Relaxed structures from a DFT study of Ge on Y's site in Y2O3 (Ia-3)

They can include metastable forms and reference structures, such as a clean host or a free molecule. Learned potentials proposed many of the starting structures, and made any amorphous part.

A periodic cell (GeO96Y63, charge -1), relaxed in r2SCAN:
160
Lattice="-10.6087 -10.6087 0 -10.6087 0 -10.6087 0 -10.6087 -10.6087" pbc="T T T"
O -12.227 -12.089 -20.024
O -14.882 -14.43 -19.832
O -17.289 -16.957 -19.713
Y -13.606 -15.912 -18.561
Y -12.9 -10.567 -18.602
Y -15.896 -13.244 -18.217
Y -10.638 -7.945 -18.217
O -17.283 -14.856 -17.4
O -14.527 -11.633 -17.396
O -9.232 -9.563 -17.414
O -16.968 -19.726 -17.302
O -14.869 -17.405 -17.282
O -11.616 -12.087 -17.263
O -14.409 -14.525 -16.95
O -19.717 -17.268 -16.935
O -12.088 -9.22 -16.886
Y -13.256 -18.217 -15.889
Y -15.906 -15.904 -15.91
Y -10.614 -15.897 -15.918
Y -18.563 -13.594 -15.907
Y -13.246 -12.893 -15.924
Y -10.608 -10.596 -15.908
Y -5.321 -10.613 -15.92
Y -7.964 -8.294 -15.918
O -14.453 -19.837 -14.9
O -17.407 -17.283 -14.877
O -12.1 -14.518 -14.869
O -9.105 -11.983 -14.857
O -14.423 -9.217 -14.858
O -11.636 -17.379 -14.536
O -16.954 -14.414 -14.534
O -14.864 -12.091 -14.535
O -9.559 -9.101 -14.527
O -11.654 -6.783 -14.523
O -14.531 -16.95 -14.409
O -9.232 -14.868 -14.421
O -19.844 -14.849 -14.405
O -11.983 -11.643 -14.404
O -6.695 -9.565 -14.43
Y -15.921 -18.569 -13.61
Y -10.607 -13.254 -13.603
Y -18.222 -15.909 -13.265
Y -12.902 -15.906 -13.252
Y -13.604 -10.601 -13.261
Y -8.301 -10.604 -13.255
Y -3.019 -10.589 -13.265
Y -12.923 -5.295 -13.252
Y -10.618 -18.573 -12.913
Y -15.899 -13.259 -12.924
Y -5.31 -13.263 -12.919
Y -10.611 -7.951 -12.915
O -12.135 -19.966 -12.323
O -9.219 -16.944 -12.074
O -14.528 -14.861 -12.104
O -17.276 -11.653 -12.109
O -6.698 -11.666 -12.106
O -11.99 -9.558 -12.096
O -9.233 -6.343 -12.107
O -11.643 -14.4 -11.979
O -20.145 -12.088 -11.968
O -9.572 -12.094 -11.98
O -14.871 -9.108 -11.982
O -4.346 -9.14 -11.997
O -6.358 -6.79 -11.996
O -11.653 -3.798 -11.98
O -17.396 -14.535 -11.662
O -3.825 -11.998 -11.662
O -12.098 -17.236 -11.63
O -6.807 -14.538 -11.65
O -14.414 -11.981 -11.648
O -9.123 -9.224 -11.648
O -12.106 -6.677 -11.648
Ge -20.977 -10.749 -10.688
Y -7.971 -18.226 -10.598
Y -15.906 -15.924 -10.617
Y -10.608 -15.917 -10.596
Y -5.311 -15.912 -10.605
Y -13.258 -13.604 -10.604
Y -18.536 -12.931 -10.614
Y -7.962 -12.918 -10.604
Y -15.911 -10.603 -10.61
Y -10.611 -10.605 -10.604
Y -5.309 -10.615 -10.611
Y -13.262 -8.295 -10.604
Y -2.63 -8.314 -10.641
Y -7.958 -7.607 -10.61
Y -10.612 -5.296 -10.608
Y -13.27 -2.983 -10.59
O -12.106 -11.981 -9.559
O -17.397 -9.227 -9.563
O -6.822 -9.232 -9.566
O -14.423 -6.683 -9.561
O -3.832 -6.683 -9.584
O -9.117 -3.911 -9.573
O -9.115 -14.524 -9.547
O -9.551 -17.393 -9.211
O -14.876 -14.421 -9.234
O -16.957 -12.099 -9.234
O -6.364 -12.113 -9.222
O -11.654 -9.11 -9.224
O -9.57 -6.793 -9.232
O -9.239 -1.01 -9.213
O -11.991 -14.862 -9.104
O -9.238 -11.646 -9.11
O -14.533 -9.564 -9.114
O -3.974 -9.59 -9.126
O -1.232 -8.92 -9.104
O -6.691 -6.34 -9.123
O -11.98 -4.302 -9.112
Y -10.612 -13.257 -8.293
Y -15.912 -7.953 -8.296
Y -5.301 -7.965 -8.321
Y -10.648 -2.622 -8.323
Y -18.235 -10.59 -7.972
Y -7.615 -10.607 -7.954
Y -8.31 -5.293 -7.962
Y -3 -5.325 -7.969
Y -8.297 -15.907 -7.946
Y -12.918 -10.604 -7.949
Y -10.611 -7.95 -7.607
Y -5.308 -2.655 -7.616
O -14.544 -11.653 -6.807
O -9.237 -9.564 -6.796
O -11.992 -6.349 -6.79
O -1.384 -6.317 -6.772
O -6.687 -4.26 -6.801
O -9.563 -14.405 -6.671
O -11.657 -12.095 -6.679
O -6.351 -9.109 -6.688
O -4.268 -6.804 -6.688
O -9.571 -3.799 -6.693
O -9.116 -6.674 -6.351
O -3.814 -3.932 -6.357
O -6.818 -1.376 -6.371
O -6.794 -11.979 -6.337
O -12.105 -9.225 -6.341
Y -13.271 -12.917 -5.307
Y -10.62 -10.598 -5.288
Y -5.289 -10.594 -5.316
Y -7.957 -8.294 -5.31
Y -2.65 -7.603 -5.299
Y -5.309 -5.305 -5.31
Y 0.001 -5.294 -5.295
Y -7.965 -2.993 -5.309
O -9.127 -11.984 -4.255
O -6.8 -6.681 -4.26
O -1.498 -3.916 -4.251
O -4.289 -1.51 -3.951
O -9.554 -9.109 -3.934
O -6.356 -3.815 -3.931
O -12.004 -11.66 -3.817
O -6.675 -9.559 -3.819
O -3.931 -6.337 -3.809
Y -10.63 -13.245 -2.989
Y -5.308 -7.949 -2.994
Y -8.281 -10.597 -2.664
Y -7.619 -5.307 -2.647
O -3.941 -4.271 -1.495
O -6.352 -6.801 -1.371
O -9.066 -9.261 -1.062

A periodic cell (GeO96Y63, atomic moments summing to 0.8 μB), relaxed in r2SCAN:
160
Lattice="-10.6087 -10.6087 0 -10.6087 0 -10.6087 0 -10.6087 -10.6087" pbc="T T T"
Ge -21.097 -21.153 -21.069
O -12.122 -12.027 -20.128
O -14.87 -14.422 -19.844
O -17.304 -16.963 -19.728
Y -13.603 -15.909 -18.565
Y -12.9 -10.65 -18.585
Y -15.908 -13.261 -18.221
Y -10.577 -7.966 -18.232
O -17.29 -14.869 -17.404
O -14.525 -11.649 -17.409
O -9.222 -9.568 -17.401
O -16.965 -19.725 -17.306
O -14.869 -17.401 -17.289
O -11.631 -12.109 -17.282
O -19.732 -17.305 -16.966
O -14.416 -14.531 -16.955
O -12.091 -9.227 -17.014
Y -13.262 -18.217 -15.901
Y -15.91 -15.908 -15.909
Y -10.61 -15.903 -15.917
Y -18.568 -13.601 -15.909
Y -13.255 -12.914 -15.912
Y -15.915 -10.612 -15.905
Y -10.608 -10.605 -15.912
Y -7.955 -8.3 -15.907
O -14.446 -19.839 -14.891
O -17.41 -17.286 -14.873
O -12.1 -14.524 -14.866
O -9.114 -11.982 -14.87
O -14.412 -9.235 -14.874
O -11.648 -17.387 -14.532
O -16.955 -14.413 -14.533
O -14.86 -12.102 -14.532
O -9.565 -9.112 -14.533
O -11.652 -6.81 -14.543
O -14.534 -16.952 -14.413
O -19.844 -14.877 -14.429
O -9.232 -14.872 -14.412
O -11.983 -11.64 -14.421
O -6.691 -9.566 -14.426
Y -15.92 -18.566 -13.608
Y -10.605 -13.253 -13.606
Y -18.222 -15.904 -13.262
Y -12.913 -15.902 -13.255
Y -13.6 -10.606 -13.257
Y -8.3 -10.607 -13.257
Y -3.007 -10.608 -13.275
Y -12.921 -5.314 -13.265
Y -10.653 -18.567 -12.912
Y -15.906 -13.254 -12.917
Y -5.31 -13.267 -12.921
Y -10.605 -7.954 -12.913
O -12.119 -20.012 -12.27
O -9.218 -16.998 -12.082
O -14.528 -14.859 -12.103
O -6.683 -11.653 -12.099
O -17.27 -11.632 -12.103
O -11.981 -9.563 -12.098
O -9.226 -6.343 -12.099
O -11.643 -14.405 -11.985
O -20.089 -12.188 -12.037
O -9.565 -12.096 -11.984
O -14.861 -9.115 -11.982
O -4.311 -9.116 -11.977
O -6.352 -6.789 -11.991
O -11.662 -3.826 -11.993
O -17.396 -14.529 -11.652
O -6.806 -14.542 -11.651
O -3.822 -11.995 -11.659
O -12.104 -17.251 -11.622
O -14.412 -11.983 -11.646
O -9.108 -9.225 -11.647
O -12.094 -6.682 -11.648
Y -2.631 -8.337 -10.667
Y -7.972 -18.229 -10.576
Y -15.901 -15.919 -10.615
Y -10.602 -15.9 -10.61
Y -13.255 -13.6 -10.605
Y -18.563 -12.914 -10.648
Y -7.955 -12.912 -10.606
Y -15.902 -10.609 -10.604
Y -10.603 -10.603 -10.603
Y -5.297 -10.617 -10.606
Y -13.253 -8.298 -10.606
Y -7.948 -7.608 -10.603
Y -10.603 -5.295 -10.613
Y -13.254 -2.985 -10.619
O -9.109 -14.525 -9.557
O -12.099 -11.98 -9.561
O -17.393 -9.222 -9.569
O -6.783 -9.23 -9.558
O -14.419 -6.68 -9.564
O -3.793 -6.694 -9.581
O -9.114 -3.882 -9.551
O -0.833 -9.276 -9.351
O -9.569 -17.392 -9.222
O -14.873 -14.417 -9.235
O -16.995 -12.089 -9.223
O -6.35 -12.102 -9.223
O -11.644 -9.109 -9.224
O -9.558 -6.784 -9.227
O -9.329 -0.851 -9.249
O -11.981 -14.861 -9.113
O -9.227 -11.643 -9.11
O -14.529 -9.559 -9.109
O -3.87 -9.559 -9.129
O -6.671 -6.343 -9.112
O -11.975 -4.266 -9.111
Y -10.607 -13.251 -8.296
Y -5.284 -7.96 -8.31
Y -15.904 -7.948 -8.301
Y -10.629 -2.639 -8.331
Y -8.301 -15.904 -7.951
Y -18.219 -10.576 -7.966
Y -8.299 -5.296 -7.953
Y -2.994 -5.306 -7.968
Y -12.912 -10.603 -7.949
Y -7.608 -10.603 -7.948
Y -10.602 -7.951 -7.603
Y -5.314 -2.653 -7.619
O -14.542 -11.655 -6.81
O -9.229 -9.564 -6.777
O -1.369 -6.365 -6.822
O -11.987 -6.346 -6.794
O -6.685 -4.258 -6.793
O -9.566 -14.42 -6.681
O -11.649 -12.093 -6.678
O -6.338 -9.112 -6.676
O -4.253 -6.798 -6.691
O -9.568 -3.796 -6.69
O -3.817 -3.931 -6.358
O -6.821 -1.373 -6.367
O -6.793 -11.987 -6.346
O -12.1 -9.223 -6.34
O -9.109 -6.678 -6.338
Y -13.266 -12.924 -5.311
Y -10.618 -10.603 -5.283
Y -7.953 -8.31 -5.286
Y -2.648 -7.62 -5.319
Y -5.303 -5.31 -5.307
Y -0.007 -5.306 -5.309
Y -7.958 -2.998 -5.301
Y -5.314 -0.007 -5.311
O -9.117 -11.978 -4.268
O -6.792 -6.691 -4.255
O -1.506 -3.943 -4.272
O -9.549 -9.12 -3.873
O -6.354 -3.825 -3.926
O -4.285 -1.511 -3.948
O -12 -11.668 -3.819
O -6.688 -9.58 -3.79
O -3.925 -6.359 -3.821
Y -10.616 -13.262 -2.987
Y -5.301 -7.965 -2.994
Y -8.341 -10.642 -2.617
Y -7.615 -5.319 -2.648
O -3.936 -4.273 -1.503
O -6.36 -6.822 -1.368
O -9.276 -9.358 -0.829
Y -5.305 -5.307 -0.005

A periodic cell (GeO96Y63, charge -1), relaxed in r2SCAN:
160
Lattice="-10.6087 -10.6087 0 -10.6087 0 -10.6087 0 -10.6087 -10.6087" pbc="T T T"
O -12.339 -12.144 -19.951
O -14.898 -14.455 -19.84
O -17.298 -16.967 -19.729
Y -13.606 -15.921 -18.572
Y -12.922 -10.632 -18.564
Y -15.886 -13.258 -18.219
Y -10.582 -7.972 -18.234
O -17.278 -14.87 -17.408
O -14.535 -11.636 -17.377
O -9.206 -9.548 -17.395
O -16.929 -19.713 -17.267
O -14.873 -17.404 -17.283
O -11.629 -12.098 -17.232
O -19.713 -17.297 -16.97
O -14.405 -14.529 -16.951
O -12.071 -9.217 -16.972
Y -13.261 -18.219 -15.91
Y -21.211 -15.924 -15.921
Y -15.905 -15.902 -15.904
Y -10.613 -15.907 -15.921
Y -18.561 -13.606 -15.916
Y -13.25 -12.904 -15.902
Y -15.92 -10.617 -15.891
Y -10.591 -10.606 -15.92
Y -7.94 -8.295 -15.908
O -17.398 -17.278 -14.858
O -12.098 -14.526 -14.86
O -9.101 -11.986 -14.866
O -14.415 -9.234 -14.873
O -14.402 -19.84 -14.848
O -11.66 -17.394 -14.534
O -16.947 -14.403 -14.525
O -14.862 -12.098 -14.517
O -9.544 -9.113 -14.528
O -11.646 -6.812 -14.546
O -14.531 -16.95 -14.413
O -19.827 -14.896 -14.447
O -9.229 -14.872 -14.42
O -11.973 -11.638 -14.401
O -6.667 -9.559 -14.407
Y -15.906 -18.558 -13.597
Y -10.599 -13.253 -13.605
Y -12.919 -15.894 -13.258
Y -13.595 -10.604 -13.253
Y -8.287 -10.608 -13.259
Y -12.916 -5.313 -13.269
Y -18.212 -15.888 -13.244
Y -2.986 -10.627 -13.249
Y -10.608 -18.534 -12.929
Y -5.302 -13.269 -12.918
Y -15.917 -13.239 -12.889
Y -10.598 -7.96 -12.92
O -11.987 -20.119 -12.087
O -9.231 -16.951 -12.102
O -14.526 -14.861 -12.09
O -19.941 -12.319 -12.14
O -6.671 -11.65 -12.094
O -17.241 -11.599 -12.084
O -11.971 -9.57 -12.095
O -9.214 -6.361 -12.114
O -11.642 -14.407 -11.982
O -9.553 -12.102 -11.983
O -14.846 -9.099 -11.986
O -4.255 -9.117 -11.98
O -6.331 -6.789 -11.979
O -11.663 -3.828 -12.004
O -6.802 -14.54 -11.654
O -3.811 -11.998 -11.662
O -12.1 -6.698 -11.671
O -12.107 -17.266 -11.648
O -17.378 -14.528 -11.628
O -14.392 -11.978 -11.641
O -9.102 -9.235 -11.648
Ge -10.754 -20.943 -10.719
Y -7.97 -18.239 -10.597
Y -10.603 -15.903 -10.607
Y -13.254 -13.6 -10.6
Y -18.588 -12.908 -10.56
Y -7.944 -12.913 -10.605
Y -15.897 -10.602 -10.595
Y -10.598 -10.606 -10.605
Y -5.282 -10.618 -10.598
Y -13.247 -8.297 -10.605
Y -2.674 -8.268 -10.609
Y -7.947 -7.612 -10.608
Y -15.917 -5.323 -10.616
Y -10.604 -5.307 -10.619
Y -5.307 -5.286 -10.594
Y -13.262 -3.021 -10.595
O -9.107 -14.529 -9.566
O -12.088 -11.985 -9.558
O -17.406 -9.228 -9.565
O -6.786 -9.235 -9.562
O -14.425 -6.693 -9.568
O -3.811 -6.671 -9.555
O -9.121 -3.981 -9.585
O -0.997 -9.117 -9.329
O -9.562 -17.396 -9.234
O -14.851 -14.42 -9.216
O -16.868 -12.078 -9.214
O -6.333 -12.101 -9.226
O -11.64 -9.12 -9.226
O -9.559 -6.825 -9.233
O -11.975 -14.866 -9.108
O -9.217 -11.651 -9.111
O -14.517 -9.551 -9.098
O -3.915 -9.54 -9.111
O -6.68 -6.351 -9.108
O -11.994 -4.35 -9.146
O -9.095 -1.241 -8.903
Y -10.598 -13.256 -8.296
Y -15.913 -7.96 -8.295
Y -5.306 -7.953 -8.29
Y -10.638 -2.633 -8.311
Y -8.291 -15.91 -7.959
Y -12.909 -10.607 -7.951
Y -8.316 -5.305 -7.962
Y -18.209 -10.637 -7.947
Y -7.603 -10.608 -7.948
Y -2.987 -5.301 -7.948
Y -10.605 -7.956 -7.606
Y -5.291 -2.645 -7.6
O -14.515 -11.65 -6.782
O -9.227 -9.568 -6.792
O -11.992 -6.356 -6.79
O -1.365 -6.362 -6.815
O -6.683 -4.265 -6.805
O -9.559 -14.426 -6.69
O -11.644 -12.104 -6.676
O -6.345 -9.116 -6.671
O -4.254 -6.797 -6.682
O -9.581 -3.834 -6.681
O -6.785 -11.993 -6.354
O -12.104 -9.229 -6.345
O -9.119 -6.692 -6.336
O -3.803 -3.929 -6.335
O -6.763 -1.382 -6.314
Y -13.247 -12.921 -5.295
Y -15.897 -10.604 -5.295
Y -10.605 -10.609 -5.294
Y -7.96 -8.315 -5.286
Y -2.644 -7.622 -5.313
Y -5.305 -5.309 -5.306
Y -7.964 -2.998 -5.326
O -9.111 -11.976 -4.321
O -6.797 -6.688 -4.261
O -1.495 -3.95 -4.283
O -9.574 -9.117 -3.906
O -6.351 -3.813 -3.933
O -4.247 -1.494 -3.917
O -11.976 -11.651 -3.793
O -6.693 -9.575 -3.795
O -3.927 -6.36 -3.82
Y -10.581 -13.282 -2.993
Y -5.305 -7.968 -2.994
Y -7.611 -5.306 -2.657
Y -8.326 -10.659 -2.608
O -3.949 -4.289 -1.515
O -6.367 -6.819 -1.379
O -9.223 -9.232 -1.002

A periodic cell (GeO48Y31, atomic moments summing to 0.8 μB), relaxed in r2SCAN:
80
Lattice="0 0 -10.6087 0 10.6087 0 10.6087 0 0" pbc="T T T"
Y 7.978 2.285 -10.569
Y 2.636 2.989 -10.59
Y 5.301 5.314 -10.597
Y 10.601 5.297 -10.595
Y 2.633 8.339 -10.597
O 9.262 9.337 -9.75
O 3.818 1.39 -9.56
O 6.798 3.932 -9.564
O 1.49 6.699 -9.58
O 1.045 3.839 -9.213
O 6.358 6.824 -9.234
O 4.243 9.119 -9.235
O 1.372 9.6 -9.165
O 6.664 1.02 -9.117
O 9.479 1.595 -9.145
O 3.927 4.272 -9.099
O 9.224 6.406 -9.115
Y 5.309 2.66 -8.297
Y 0.029 7.993 -8.333
Y 2.977 0.022 -7.967
Y 8.347 0.04 -7.992
Y 7.616 5.315 -7.956
Y 2.309 5.322 -7.947
Y 10.606 2.66 -7.607
Y 5.299 7.973 -7.612
O 1.381 1.047 -6.782
O 9.233 4.284 -6.783
O 3.924 6.364 -6.786
O 6.69 9.582 -6.814
O 4.257 1.509 -6.677
O 6.352 3.82 -6.679
O 1.04 6.823 -6.682
O 9.564 9.131 -6.729
O 9.12 1.377 -6.319
O 1.507 3.949 -6.329
O 6.793 6.693 -6.348
O 3.801 9.249 -6.342
Y 0.002 0.005 -5.307
Y 5.311 0.014 -5.308
Y 2.652 2.32 -5.295
Y 7.962 3.002 -5.298
Y 0.005 5.31 -5.29
Y 5.304 5.311 -5.3
Y 2.648 7.626 -5.291
Y 7.951 8.317 -5.325
O 9.114 6.699 -4.254
O 6.808 1.378 -4.245
O 3.817 3.931 -4.25
O 1.481 9.229 -4.205
O 1.03 1.5 -3.919
O 9.574 3.803 -3.905
O 4.253 6.799 -3.918
O 6.347 9.119 -3.922
O 3.922 1.048 -3.798
O 6.684 4.266 -3.805
O 1.369 6.367 -3.785
O 9.22 9.571 -3.833
Y 5.31 2.653 -2.984
Y 10.568 7.969 -2.992
Y 2.287 0.043 -2.638
Y 2.989 5.299 -2.639
Y 8.305 5.292 -2.649
Y 7.623 10.587 -2.632
Y 0.004 2.615 -2.254
Y 5.29 7.954 -2.305
O 1.367 4.255 -1.482
O 6.689 6.356 -1.49
O 3.874 9.558 -1.493
O 9.326 0.875 -1.362
O 6.379 1.48 -1.385
O 4.26 3.809 -1.363
O 9.569 6.783 -1.379
O 0.846 9.259 -1.278
O 1.498 1.373 -1.032
O 9.117 3.893 -1.04
O 3.797 6.693 -1.033
O 6.771 9.228 -1.038
Ge 10.606 10.502 -0.083
Y 5.29 0.014 -0.004
Y 7.969 7.633 -0.026

A periodic cell (GeO48Y31, charge +1), relaxed in HSE06:
80
Lattice="0 0 -10.6087 0 10.6087 0 10.6087 0 0" pbc="T T T"
Y 7.995 2.241 -10.586
Y 2.636 2.981 -10.562
O 9.302 9.347 -9.805
O 3.856 1.391 -9.567
O 6.827 3.911 -9.571
O 1.487 6.742 -9.577
O 9.802 1.306 -9.349
O 1.26 9.804 -9.306
O 1.042 3.856 -9.219
O 6.359 6.82 -9.25
O 4.181 9.129 -9.238
O 6.741 1.034 -9.123
O 3.92 4.257 -9.114
O 9.234 6.426 -9.131
Y 0.024 7.996 -8.37
Y 5.33 2.664 -8.303
Y 2.981 0.048 -7.974
Y 7.619 5.323 -7.965
Y 8.367 10.583 -7.998
Y 2.307 5.331 -7.948
Y 0.047 2.637 -7.629
Y 5.284 7.962 -7.623
O 1.39 1.043 -6.755
O 9.245 4.248 -6.822
O 3.918 6.362 -6.786
O 6.696 9.568 -6.83
O 4.256 1.497 -6.69
O 6.362 3.825 -6.692
O 1.039 6.827 -6.7
O 9.573 9.12 -6.744
O 9.127 1.374 -6.428
O 1.496 3.922 -6.354
O 6.782 6.69 -6.366
O 3.788 9.246 -6.363
Y 5.303 -0.001 -5.307
Y 10.608 0 -5.307
Y 2.662 2.308 -5.28
Y 7.962 2.989 -5.324
Y 5.303 5.304 -5.307
Y 10.607 5.304 -5.307
Y 2.644 7.62 -5.289
Y 7.944 8.3 -5.334
O 6.819 1.362 -4.251
O 9.11 6.686 -4.259
O 3.824 3.918 -4.248
O 1.479 9.235 -4.186
O 1.033 1.488 -3.869
O 9.567 3.781 -3.913
O 4.244 6.783 -3.922
O 6.351 9.111 -3.924
O 9.216 9.565 -3.859
O 3.91 1.04 -3.784
O 6.688 4.245 -3.828
O 1.361 6.36 -3.791
Y 5.322 2.646 -2.991
Y 10.56 7.972 -2.985
Y 8.298 5.277 -2.666
Y 2.239 0.025 -2.615
Y 2.987 5.285 -2.648
Y 7.626 10.56 -2.639
Y 5.276 7.945 -2.312
Y 10.581 2.612 -2.244
O 1.373 4.182 -1.483
O 6.685 6.351 -1.5
O 3.866 9.574 -1.491
O 6.425 1.48 -1.376
O 4.247 3.788 -1.365
O 9.565 6.752 -1.394
O 9.346 0.805 -1.307
O 0.807 9.301 -1.266
O 9.12 3.867 -1.037
O 3.78 6.697 -1.043
O 6.75 9.217 -1.046
O 1.303 1.261 -0.807
Y 7.971 7.627 -0.052
Ge 0 0.002 0
Y 5.303 0 -0.002
Y 5.303 5.304 -0.003
Y 10.608 5.304 -0.002
Y 2.611 8.367 -0.029

A periodic cell (GeO48Y31, net moment 1 μB), relaxed in HSE06:
80
Lattice="0 0 -10.6087 0 10.6087 0 10.6087 0 0" pbc="T T T"
Y 2.64 2.999 -10.58
Ge 0.132 0.065 -10.436
O 3.837 1.393 -9.565
O 6.802 3.916 -9.59
O 1.49 6.74 -9.549
O 9.107 9.202 -9.528
O 9.782 1.333 -9.354
O 1.278 9.777 -9.255
O 1.043 3.84 -9.221
O 6.343 6.801 -9.245
O 4.212 9.132 -9.221
O 6.746 1.055 -9.14
O 3.915 4.258 -9.125
O 9.237 6.357 -9.114
Y 5.332 2.657 -8.324
Y 10.584 7.972 -8.336
Y 3.004 0.038 -7.961
Y 2.3 5.326 -7.955
Y 7.607 5.304 -7.977
Y 8.319 10.573 -7.978
Y 0.032 2.653 -7.612
Y 5.29 7.955 -7.623
O 1.384 1.046 -6.777
O 9.23 4.249 -6.818
O 3.917 6.35 -6.795
O 6.682 9.563 -6.822
O 4.251 1.491 -6.702
O 6.349 3.817 -6.696
O 1.032 6.807 -6.695
O 9.577 9.117 -6.682
O 9.125 1.392 -6.407
O 1.483 3.915 -6.358
O 6.786 6.682 -6.367
O 3.791 9.234 -6.368
Y 10.594 0.004 -5.294
Y 2.648 2.295 -5.284
Y 7.952 2.995 -5.314
Y 5.303 5.306 -5.308
Y 10.595 5.313 -5.314
Y 2.639 7.612 -5.305
Y 7.948 8.3 -5.315
Y 5.287 10.6 -5.311
O 6.767 1.377 -4.294
O 3.806 3.922 -4.267
O 9.099 6.679 -4.275
O 1.48 9.241 -4.274
O 6.325 9.1 -3.955
O 1.049 1.487 -3.878
O 9.562 3.823 -3.934
O 4.247 6.79 -3.928
O 3.902 1.029 -3.81
O 6.68 4.252 -3.822
O 1.368 6.341 -3.82
O 9.211 9.562 -3.834
Y 5.289 2.642 -3.007
Y 10.596 7.966 -2.996
Y 7.597 0.006 -2.673
Y 2.989 5.297 -2.655
Y 8.296 5.309 -2.658
Y 2.255 10.577 -2.618
Y 10.56 2.651 -2.305
Y 5.303 7.956 -2.318
O 9.069 1.238 -1.692
O 1.391 4.228 -1.471
O 6.676 6.35 -1.507
O 3.937 9.582 -1.498
O 6.291 1.489 -1.375
O 4.24 3.804 -1.381
O 9.558 6.793 -1.391
O 1.13 9.028 -1.437
O 3.809 6.685 -1.051
O 6.786 9.228 -1.052
O 9.118 3.967 -1.013
O 1.332 1.258 -0.834
Y 7.976 2.27 -0.071
Y 0.001 5.321 -0.013
Y 5.31 5.299 -0.016
Y 7.967 7.631 -0.019
Y 2.654 8.309 -0.044
Y 5.31 10.604 -0.007

A periodic cell (GeO48Y31, charge -1), relaxed in HSE06:
80
Lattice="0 0 -10.6087 0 10.6087 0 10.6087 0 0" pbc="T T T"
Y 2.655 2.987 -10.598
Y 0.019 5.294 -10.6
Y 7.963 7.606 -10.58
O 3.814 1.366 -9.561
O 6.779 3.91 -9.578
O 1.507 6.697 -9.555
O 8.978 9.091 -9.376
O 1.072 3.819 -9.213
O 6.341 6.762 -9.223
O 4.258 9.095 -9.221
O 1.385 9.591 -9.24
O 6.646 1.007 -9.135
O 9.351 1.713 -9.07
O 3.931 4.251 -9.121
O 9.248 6.291 -9.11
Y 5.322 2.633 -8.323
Y 10.573 7.974 -8.323
Y 3.006 0.007 -7.969
Y 8.333 0.034 -7.988
Y 2.311 5.304 -7.952
Y 7.617 5.27 -7.965
Y 10.588 2.658 -7.597
Y 5.336 7.953 -7.603
O 1.39 1.028 -6.803
O 9.229 4.276 -6.753
O 3.942 6.347 -6.791
O 6.696 9.566 -6.785
O 4.26 1.475 -6.703
O 6.361 3.794 -6.682
O 1.058 6.804 -6.685
O 9.617 9.131 -6.648
O 3.811 9.221 -6.363
O 9.15 1.384 -6.261
O 1.509 3.941 -6.331
O 6.815 6.673 -6.349
Y 0.007 0.008 -5.281
Y 2.662 2.302 -5.324
Y 7.981 3 -5.271
Y 0.011 5.316 -5.301
Y 5.323 5.294 -5.309
Y 2.661 7.6 -5.301
Y 7.979 8.316 -5.319
Y 5.316 10.601 -5.322
O 6.765 1.383 -4.283
O 3.826 3.917 -4.266
O 9.137 6.7 -4.245
O 1.505 9.215 -4.235
O 1.087 1.492 -3.928
O 9.594 3.849 -3.915
O 4.272 6.777 -3.93
O 6.346 9.1 -3.95
O 3.936 1.04 -3.839
O 6.699 4.263 -3.804
O 1.391 6.354 -3.801
O 9.234 9.546 -3.804
Y 5.311 2.642 -3.007
Y 10.605 7.961 -2.996
Y 2.353 0 -2.672
Y 7.602 0.019 -2.661
Y 3.013 5.288 -2.652
Y 8.33 5.307 -2.635
Y 0.002 2.636 -2.31
Y 5.334 7.94 -2.316
O 9.074 1.28 -1.74
O 1.411 4.252 -1.468
O 6.693 6.333 -1.494
O 3.942 9.527 -1.503
O 6.27 1.454 -1.391
O 4.26 3.805 -1.386
O 9.591 6.816 -1.368
O 1.09 9.139 -1.343
O 1.562 1.319 -1.062
O 3.836 6.664 -1.055
O 6.801 9.209 -1.055
O 9.144 3.978 -1.022
Ge 0.316 10.439 -0.101
Y 7.993 2.287 -0.033
Y 5.322 5.278 -0.007
Y 2.707 8.265 -0.001
Y 5.318 10.592 -0.006

A periodic cell (GeO48Y31, charge +1), relaxed in DD-RSH-CAM:
80
Lattice="0 0 -10.6087 0 10.6087 0 10.6087 0 0" pbc="T T T"
Y 7.997 2.232 -10.592
Y 2.636 2.985 -10.558
O 9.318 9.352 -9.812
O 3.864 1.396 -9.563
O 6.821 3.905 -9.569
O 1.478 6.75 -9.575
O 9.809 1.29 -9.355
O 1.254 9.811 -9.322
O 1.046 3.864 -9.214
O 6.361 6.812 -9.247
O 4.177 9.138 -9.234
O 6.749 1.037 -9.131
O 3.917 4.255 -9.119
O 9.23 6.431 -9.141
Y 0.02 8 -8.379
Y 5.333 2.666 -8.307
Y 2.983 0.051 -7.974
Y 7.615 5.322 -7.967
Y 8.376 10.587 -8.001
Y 2.304 5.334 -7.946
Y 0.05 2.637 -7.626
Y 5.285 7.964 -7.62
O 9.242 4.246 -6.814
O 3.915 6.366 -6.779
O 9.571 9.128 -6.751
O 6.702 9.566 -6.824
O 1.395 1.047 -6.747
O 4.255 1.491 -6.694
O 6.367 3.831 -6.695
O 1.04 6.821 -6.706
O 9.136 1.377 -6.433
O 1.49 3.919 -6.357
O 6.776 6.692 -6.369
O 3.796 9.243 -6.365
Y -0.001 0 -5.307
Y 5.303 -0.001 -5.306
Y 2.664 2.305 -5.279
Y 7.964 2.992 -5.322
Y 5.303 5.304 -5.306
Y 10.607 5.305 -5.307
Y 2.642 7.617 -5.291
Y 7.942 8.302 -5.336
O 9.115 6.689 -4.256
O 6.81 1.364 -4.249
O 3.83 3.915 -4.244
O 1.47 9.231 -4.181
O 1.036 1.481 -3.862
O 9.567 3.788 -3.907
O 4.24 6.777 -3.92
O 6.353 9.116 -3.921
O 9.211 9.562 -3.868
O 3.904 1.042 -3.79
O 6.691 4.242 -3.834
O 1.364 6.362 -3.799
Y 5.321 2.644 -2.994
Y 10.556 7.972 -2.988
Y 8.3 5.274 -2.667
Y 2.23 0.02 -2.612
Y 2.992 5.287 -2.646
Y 7.623 10.556 -2.639
Y 5.273 7.943 -2.309
Y 10.586 2.608 -2.235
O 1.376 4.176 -1.473
O 6.688 6.354 -1.494
O 3.858 9.572 -1.483
O 6.429 1.47 -1.38
O 4.245 3.796 -1.368
O 9.561 6.743 -1.399
O 9.351 0.798 -1.292
O 0.8 9.316 -1.26
O 9.128 3.859 -1.039
O 3.786 6.704 -1.044
O 6.742 9.212 -1.05
O 1.287 1.255 -0.799
Y 7.971 7.624 -0.056
Ge -0.001 0.001 0
Y 5.303 0 -0.002
Y -0.001 5.304 -0.002
Y 5.303 5.303 -0.003
Y 2.608 8.377 -0.023
